Relaxed structures: Mg4Ta2O9

The Mg and Ta atoms of Mg4Ta2O9 were arranged in different patterns on the sites that they share. All patterns used one cell of 30 atoms with 12 of these sites, and the atoms and the lattice relaxed.

Mg4Ta2O9 (P-3c1), P-3c1 order with 67% unlike pairs, relaxed in PBEsol (VASP):
{"group": "P-3c1", "cell": {"a": 5.187, "c": 14.0}, "sites": [["Mg", "4c", 0, 0, 0.145], ["Mg", "4d", "1/3", "2/3", 0.0291], ["O", "6f", 0, 0.3231, 0.25], ["O", "12g", 0.0373, 0.37, 0.912], ["Ta", "4d", "1/3", "2/3", 0.3267]]}
